Relaxed structures: RhCo

Films of RhCo with (11-20) faces were cut to different thicknesses. Each has the bulk's composition, and bare surfaces. Indices refer to the conventional cell of the ordered crystal (R-3m). On the cubic axes of the simpler crystal in which Co and Rh aren't told apart, (11-20) is of the type {110}. The in-plane lattice was held at the bulk's, and all atoms relaxed.

The (11-20) surface of RhCo (R-3m), 3.9 Å film, spin-polarized, relaxed in PBEsol (Quantum ESPRESSO):
6
Lattice="4.4386 0.0025 0 -1.535 4.2488 0 0 0 15.6036" pbc="T T F"
Rh 2.219 0.001 6.553
Co -0.768 2.124 6.695
Co 0 0 7.802
Rh 1.452 2.126 7.802
Co -0.768 2.124 8.908
Rh 2.219 0.001 9.051
